Relaxed structures: Bi2GaAlO6

In Bi2GaAlO6, one Bi atom in 8 (site 1 of 2) was replaced by Mg, Ti or Sn. All runs used one cell of 40 atoms, in which the atoms and the lattice relaxed.

Bi2GaAlO6 (R3), relaxed in LDA:
{"group": "R3", "cell": {"a": 5.389, "c": 13.289}, "sites": [["Al", "3a", 0, 0, 0.5078], ["Bi", "3a", 0, 0, 0.2805], ["Bi", "3a", 0, 0, 0.7816], ["Ga", "3a", 0, 0, 0.0101], ["O", "9b", 0.1152, 0.3408, 0.5777], ["O", "9b", 0.1205, 0.7673, 0.0804]]}

Mg substituting for Bi (site 1 of 2) in Bi2GaAlO6 (R3), 1 in 8, relaxed in LDA:
{"group": "R3", "cell": {"a": 10.703, "c": 13.211}, "sites": [["Al", "3a", 0, 0, 0.4942], ["Al", "9b", 0.1699, 0.8285, 0.8259], ["Bi", "3a", 0, 0, 0.7238], ["Bi", "9b", 0.1646, 0.8304, 0.5557], ["Bi", "9b", 0.1648, 0.83, 0.0545], ["Ga", "3a", 0, 0, 0.9914], ["Ga", "9b", 0.0069, 0.5002, 0.9894], ["Mg", "3a", 0, 0, 0.2012], ["O", "9b", 0.0484, 0.3815, 0.421], ["O", "9b", 0.0524, 0.6738, 0.9187], ["O", "9b", 0.0557, 0.884, 0.4258], ["O", "9b", 0.0586, 0.1799, 0.918], ["O", "9b", 0.1153, 0.6711, 0.423], ["O", "9b", 0.1424, 0.4646, 0.9188], ["O", "9b", 0.1585, 0.0482, 0.5881], ["O", "9b", 0.1622, 0.117, 0.0852]]}

Ti substituting for Bi (site 1 of 2) in Bi2GaAlO6 (R3), 1 in 8, spin-polarized, relaxed in LDA:
{"group": "R3", "cell": {"a": 10.701, "c": 13.268}, "sites": [["Al", "3a", 0, 0, 0.4935], ["Al", "9b", 0.1685, 0.8293, 0.8264], ["Bi", "3a", 0, 0, 0.7215], ["Bi", "9b", 0.0016, 0.5045, 0.221], ["Bi", "9b", 0.168, 0.829, 0.0547], ["Ga", "3a", 0, 0, 0.9869], ["Ga", "9b", 0.0064, 0.501, 0.9898], ["O", "9b", 0.001, 0.2836, 0.7536], ["O", "9b", 0.054, 0.6748, 0.9196], ["O", "9b", 0.0592, 0.181, 0.92], ["O", "9b", 0.0602, 0.8885, 0.4255], ["O", "9b", 0.1126, 0.6707, 0.4233], ["O", "9b", 0.1453, 0.4695, 0.917], ["O", "9b", 0.1567, 0.1134, 0.0907], ["O", "9b", 0.1593, 0.0526, 0.5877], ["Ti", "3a", 0, 0, 0.1934]]}

Sn substituting for Bi (site 1 of 2) in Bi2GaAlO6 (R3), 1 in 8, spin-polarized, relaxed in LDA:
{"group": "R3", "cell": {"a": 10.756, "c": 13.285}, "sites": [["Al", "3a", 0, 0, 0.4921], ["Al", "9b", 0.1666, 0.8317, 0.8255], ["Bi", "3a", 0, 0, 0.7199], ["Bi", "9b", 0.0012, 0.5019, 0.2198], ["Bi", "9b", 0.1675, 0.8318, 0.0537], ["Ga", "3a", 0, 0, 0.9884], ["Ga", "9b", 0.0021, 0.501, 0.9903], ["O", "9b", 0.0544, 0.3862, 0.4212], ["O", "9b", 0.0567, 0.6764, 0.9198], ["O", "9b", 0.0592, 0.8875, 0.424], ["O", "9b", 0.0592, 0.1785, 0.9198], ["O", "9b", 0.1134, 0.671, 0.4229], ["O", "9b", 0.126, 0.4502, 0.9184], ["O", "9b", 0.1577, 0.0518, 0.5868], ["O", "9b", 0.1609, 0.112, 0.0892], ["Sn", "3a", 0, 0, 0.2087]]}
